Relaxed structures: RuCoGaGe

Films of RuCoGaGe with (110) faces were cut to different thicknesses. Each has the bulk's composition, and bare surfaces. The in-plane lattice was held at the bulk's, and all atoms relaxed.

The (110) surface of RuCoGaGe (F-43m), 4.2 Å film, spin-polarized, relaxed in r2SCAN:
8
Lattice="5.8773 0 0 0 4.1559 0 0 0 15.0752" pbc="T T F"
Ga 4.339 0 6.312
Ge 1.54 0 6.489
Ru 0.008 2.078 6.503
Co 2.929 2.078 6.658
Co 5.867 0 8.418
Ru 2.947 0 8.572
Ge 4.478 2.078 8.587
Ga 1.401 2.078 8.763

The (110) surface of RuCoGaGe (F-43m), 4.2 Å film, spin-polarized, relaxed in PBEsol:
8
Lattice="5.8643 0 0 0 4.1467 0 0 0 15.0752" pbc="T T F"
Ga 4.33 0 6.319
Ge 1.533 0 6.484
Ru 0.021 2.073 6.516
Co 2.912 2.073 6.684
Co 5.844 0 8.391
Ru 2.954 0 8.56
Ge 4.465 2.073 8.592
Ga 1.398 2.073 8.757

The (110) surface of RuCoGaGe (F-43m), 4.2 Å film, spin-polarized, relaxed in r2SCAN+rVV10:
8
Lattice="5.8595 0 0 0 4.1433 0 0 0 15.0752" pbc="T T F"
Ga 4.324 0 6.311
Ge 1.536 0 6.486
Ru 0.009 2.072 6.504
Co 2.92 2.072 6.662
Co 5.85 0 8.413
Ru 2.939 0 8.571
Ge 4.466 2.072 8.589
Ga 1.394 2.072 8.764

The (110) surface of RuCoGaGe (F-43m), 6.2 Å film, relaxed in r2SCAN:
12
Lattice="5.8773 0 0 0 4.1559 0 0 0 17.1504" pbc="T T F"
Ga 4.346 0 6.273
Ge 1.517 0 6.46
Ru 5.87 2.078 6.589
Co 2.936 2.078 6.669
Co 0.006 0 8.575
Ru 2.975 0 8.575
Ga 1.459 2.078 8.575
Ge 4.425 2.078 8.575
Co 2.936 2.078 10.481
Ru 5.87 2.078 10.561
Ge 1.517 0 10.69
Ga 4.346 0 10.877

The (110) surface of RuCoGaGe (F-43m), 6.2 Å film, relaxed in PBEsol:
12
Lattice="5.8643 0 0 0 4.1467 0 0 0 17.1504" pbc="T T F"
Ga 4.34 0 6.279
Ge 1.503 0 6.475
Ru 5.858 2.073 6.588
Co 2.93 2.073 6.676
Co 0.009 0 8.575
Ru 2.972 0 8.575
Ga 1.454 2.073 8.575
Ge 4.421 2.073 8.575
Co 2.93 2.073 10.474
Ru 5.858 2.073 10.562
Ge 1.503 0 10.675
Ga 4.34 0 10.872

The (110) surface of RuCoGaGe (F-43m), 6.2 Å film, relaxed in r2SCAN+rVV10:
12
Lattice="5.8595 0 0 0 4.1433 0 0 0 17.1504" pbc="T T F"
Ga 4.331 0 6.274
Ge 1.514 0 6.459
Ru 5.853 2.072 6.591
Co 2.927 2.072 6.671
Co 0.006 0 8.575
Ru 2.966 0 8.575
Ga 1.455 2.072 8.575
Ge 4.412 2.072 8.575
Co 2.927 2.072 10.48
Ru 5.853 2.072 10.559
Ge 1.514 0 10.691
Ga 4.331 0 10.877

The (110) surface of RuCoGaGe (F-43m), 8.3 Å film, relaxed in r2SCAN:
16
Lattice="5.8773 0 0 0 4.1559 0 0 0 19.2256" pbc="T T F"
Ga 4.336 0 6.26
Ge 1.526 0 6.41
Ru 0.007 2.078 6.57
Co 2.928 2.078 6.676
Ge 4.419 2.078 8.536
Co 0.009 0 8.595
Ga 1.47 2.078 8.569
Ru 2.937 0 8.663
Co 2.947 2.078 10.631
Ru 5.876 2.078 10.562
Ge 1.481 0 10.689
Ga 4.409 0 10.657
Co 5.866 0 12.55
Ru 2.946 0 12.656
Ge 4.465 2.078 12.816
Ga 1.397 2.078 12.966

The (110) surface of RuCoGaGe (F-43m), 8.3 Å film, relaxed in PBEsol:
16
Lattice="5.8643 0 0 0 4.1467 0 0 0 19.2256" pbc="T T F"
Ga 4.332 0 6.272
Ge 1.509 0 6.43
Ru 0.005 2.073 6.581
Co 2.923 2.073 6.682
Ge 4.411 2.073 8.549
Co 0.013 0 8.61
Ga 1.467 2.073 8.575
Ru 2.934 0 8.653
Ru 0.001 2.073 10.572
Co 2.945 2.073 10.616
Ge 1.478 0 10.677
Ga 4.399 0 10.65
Co 5.855 0 12.544
Ru 2.937 0 12.644
Ge 4.441 2.073 12.795
Ga 1.4 2.073 12.954

The (110) surface of RuCoGaGe (F-43m), 8.3 Å film, relaxed in r2SCAN+rVV10:
16
Lattice="5.8595 0 0 0 4.1433 0 0 0 19.2256" pbc="T T F"
Ga 4.322 0 6.265
Ge 1.522 0 6.413
Ru 0.007 2.072 6.576
Co 2.918 2.072 6.681
Ge 4.407 2.072 8.541
Co 0.009 0 8.597
Ga 1.465 2.072 8.572
Ru 2.93 0 8.662
Ru 0 2.072 10.564
Co 2.938 2.072 10.628
Ge 1.477 0 10.685
Ga 4.395 0 10.654
Co 5.848 0 12.545
Ru 2.936 0 12.65
Ge 4.451 2.072 12.813
Ga 1.392 2.072 12.961

The (110) surface of RuCoGaGe (F-43m), 10.4 Å film, relaxed in r2SCAN:
20
Lattice="5.8773 0 0 0 4.1559 0 0 0 21.3008" pbc="T T F"
Ga 4.338 0 6.238
Ge 1.523 0 6.405
Ru 0.006 2.078 6.593
Co 2.92 2.078 6.681
Ge 4.413 2.078 8.539
Co 0.008 0 8.643
Ga 1.463 2.078 8.585
Ru 2.94 0 8.663
Ge 1.471 0 10.65
Ga 4.429 0 10.65
Co 2.961 2.078 10.65
Ru 5.877 2.078 10.65
Ru 2.94 0 12.637
Co 0.008 0 12.658
Ga 1.463 2.078 12.715
Ge 4.413 2.078 12.762
Co 2.92 2.078 14.62
Ru 0.006 2.078 14.708
Ge 1.523 0 14.896
Ga 4.338 0 15.063

The (110) surface of RuCoGaGe (F-43m), 10.4 Å film, relaxed in PBEsol:
20
Lattice="5.8643 0 0 0 4.1467 0 0 0 21.3008" pbc="T T F"
Ga 4.336 0 6.257
Ge 1.51 0 6.421
Ru 0.009 2.073 6.601
Co 2.914 2.073 6.69
Ge 4.405 2.073 8.546
Co 0.009 0 8.649
Ga 1.46 2.073 8.593
Ru 2.934 0 8.659
Ge 1.467 0 10.65
Ga 4.415 0 10.65
Co 2.952 2.073 10.65
Ru 5.858 2.073 10.65
Ru 2.934 0 12.641
Co 0.009 0 12.652
Ga 1.46 2.073 12.708
Ge 4.405 2.073 12.755
Co 2.914 2.073 14.611
Ru 0.009 2.073 14.7
Ge 1.51 0 14.88
Ga 4.336 0 15.044

The (110) surface of RuCoGaGe (F-43m), 10.4 Å film, relaxed in r2SCAN+rVV10:
20
Lattice="5.8595 0 0 0 4.1433 0 0 0 21.3008" pbc="T T F"
Ga 4.323 0 6.246
Ge 1.519 0 6.41
Ru 0.006 2.072 6.6
Co 2.911 2.072 6.689
Ge 4.401 2.072 8.545
Co 0.008 0 8.646
Ga 1.458 2.072 8.59
Ru 2.932 0 8.666
Ge 1.467 0 10.65
Ga 4.414 0 10.65
Co 2.951 2.072 10.65
Ru 5.859 2.072 10.65
Ru 2.932 0 12.635
Co 0.008 0 12.654
Ga 1.458 2.072 12.71
Ge 4.401 2.072 12.756
Co 2.911 2.072 14.612
Ru 0.006 2.072 14.701
Ge 1.519 0 14.89
Ga 4.323 0 15.055
